Relaxed structures: WMoS3Se

In WMoS3Se, one Mo atom in 4 (next to 5 S and 1 Se) was replaced by Fe or Re. All runs used one cell of 24 atoms, in which the atoms and the lattice relaxed.

WMoS3Se (Cm), relaxed in r2SCAN+D3(BJ) (VASP):
{"group": "Cm", "cell": {"a": 25.723, "b": 3.201, "c": 5.54, "beta": 102.32}, "sites": [["Mo", "2a", 0.1261, 0, 0.4624], ["Mo", "2a", 0.1262, 0.5, 0.9573], ["S", "2a", 0.0648, 0, 0.7324], ["S", "2a", 0.1868, 0.5, 0.3534], ["S", "2a", 0.1879, 0, 0.8542], ["S", "2a", 0.3144, 0, 0.648], ["S", "2a", 0.437, 0.5, 0.2702], ["S", "2a", 0.4382, 0, 0.7697], ["Se", "2a", 0.0583, 0.5, 0.2257], ["Se", "2a", 0.308, 0.5, 0.1417], ["W", "2a", 0.3761, 0.5, 0.5453], ["W", "2a", 0.3762, 0, 0.0397]]}

WMoS3Se (Cm), relaxed in rev-vdW-DF2 (VASP):
{"group": "Cm", "cell": {"a": 25.742, "b": 3.202, "c": 5.54, "beta": 102.32}, "sites": [["Mo", "2a", 0.3738, 0, 0.0428], ["Mo", "2a", 0.3739, 0.5, 0.5378], ["S", "2a", 0.0611, 0.5, 0.2296], ["S", "2a", 0.0624, 0, 0.7289], ["S", "2a", 0.1862, 0.5, 0.3524], ["S", "2a", 0.3116, 0.5, 0.1454], ["S", "2a", 0.3127, 0, 0.6461], ["S", "2a", 0.4358, 0.5, 0.2682], ["Se", "2a", 0.1928, 0, 0.8591], ["Se", "2a", 0.4425, 0, 0.7751], ["W", "2a", 0.1238, 0.5, 0.9601], ["W", "2a", 0.1239, 0, 0.4546]]}

Fe substituting for Mo (next to 5 S and 1 Se) in WMoS3Se (Cm), 1 in 4, spin-polarized, relaxed in r2SCAN+D3(BJ) (VASP):
24
Lattice="-1.1154 -3.2065 5.4254 1.1155 -3.2065 -5.4254 12.8111 -1.6033 -0.1671" pbc="T T T"
S 12.016 -4.811 -4.114
S 5.462 -4.81 -3.627
Mo 3.839 -3.195 -2.945
W 10.144 -4.81 -2.602
S 8.443 -3.208 -2.026
S 11.491 -6.414 -1.406
S 1.99 -3.18 -1.436
S 11.49 -3.206 -1.405
S 4.933 -6.444 -0.831
S 4.933 -3.175 -0.831
Fe 3.28 -1.603 -0.29
Mo 3.285 -4.81 -0.249
W 9.595 -6.413 0.08
W 9.594 -3.207 0.08
Se 7.727 -4.81 0.652
Se 7.73 -1.603 0.655
Se 1.238 -4.81 1.221
Se 1.284 -1.603 1.192
S 10.899 -4.808 1.311
S 4.409 -4.81 1.872
Mo 2.724 -3.217 2.48
W 9.027 -4.81 2.823
S 7.329 -3.206 3.401
S 0.874 -3.233 3.989

Fe substituting for Mo (next to 5 S and 1 Se) in WMoS3Se (Cm), 1 in 4, spin-polarized, relaxed in rev-vdW-DF2 (VASP):
24
Lattice="-1.1155 -3.2034 5.4208 1.1155 -3.2035 -5.4209 12.8102 -1.6017 -0.1674" pbc="T T T"
S 12.035 -4.807 -4.107
S 5.471 -4.806 -3.634
Mo 3.841 -3.188 -2.944
W 10.145 -4.805 -2.601
S 8.425 -3.205 -2.029
S 11.509 -6.408 -1.402
S 1.982 -3.167 -1.432
S 11.507 -3.202 -1.402
S 4.937 -6.451 -0.821
S 4.937 -3.159 -0.821
Fe 3.287 -1.601 -0.289
Mo 3.284 -4.806 -0.246
W 9.596 -6.407 0.08
W 9.595 -3.203 0.079
Se 7.704 -4.805 0.644
Se 7.707 -1.601 0.649
Se 1.214 -4.805 1.214
Se 1.273 -1.602 1.181
S 10.918 -4.803 1.314
S 4.43 -4.805 1.875
Mo 2.725 -3.22 2.477
W 9.026 -4.805 2.819
S 7.31 -3.202 3.393
S 0.865 -3.239 3.989

Re substituting for Mo (next to 5 S and 1 Se) in WMoS3Se (Cm), 1 in 4, relaxed in r2SCAN+D3(BJ) (VASP):
24
Lattice="-1.1094 -3.193 5.4189 1.1149 -3.2109 -5.4283 12.8552 -1.6124 -0.1528" pbc="T T T"
S 12.052 -4.82 -4.095
S 5.49 -4.787 -3.624
Mo 3.831 -3.173 -2.9
W 10.181 -4.816 -2.582
S 8.479 -3.216 -2.004
S 1.908 -3.229 -1.494
S 11.531 -6.417 -1.388
S 11.527 -3.214 -1.384
S 4.963 -6.418 -0.836
S 5.049 -3.225 -0.848
Re 3.308 -1.702 -0.353
Mo 3.293 -4.749 -0.271
W 9.634 -6.412 0.096
W 9.63 -3.211 0.101
Se 7.766 -4.813 0.674
Se 7.764 -1.61 0.679
Se 1.246 -4.789 1.209
Se 1.29 -1.579 1.176
S 10.941 -4.809 1.33
S 4.411 -4.788 1.858
Mo 2.731 -3.199 2.468
W 9.068 -4.806 2.841
S 7.366 -3.206 3.421
S 0.873 -3.207 3.982

Re substituting for Mo (next to 5 S and 1 Se) in WMoS3Se (Cm), 1 in 4, relaxed in rev-vdW-DF2 (VASP):
24
Lattice="-1.1081 -3.1906 5.415 1.1138 -3.2078 -5.4241 12.8691 -1.6112 -0.147" pbc="T T T"
S 12.082 -4.816 -4.083
S 5.51 -4.781 -3.615
Mo 3.835 -3.172 -2.896
W 10.193 -4.813 -2.575
S 8.473 -3.214 -2.001
S 1.887 -3.228 -1.498
S 11.56 -6.412 -1.378
S 11.556 -3.211 -1.374
S 4.984 -6.411 -0.832
S 5.075 -3.224 -0.843
Re 3.312 -1.702 -0.351
Mo 3.297 -4.746 -0.271
W 9.647 -6.407 0.103
W 9.642 -3.209 0.107
Se 7.754 -4.81 0.674
Se 7.752 -1.609 0.679
Se 1.229 -4.785 1.204
Se 1.268 -1.576 1.174
S 10.972 -4.805 1.338
S 4.431 -4.784 1.862
Mo 2.736 -3.194 2.467
W 9.081 -4.802 2.844
S 7.36 -3.203 3.42
S 0.859 -3.203 3.974
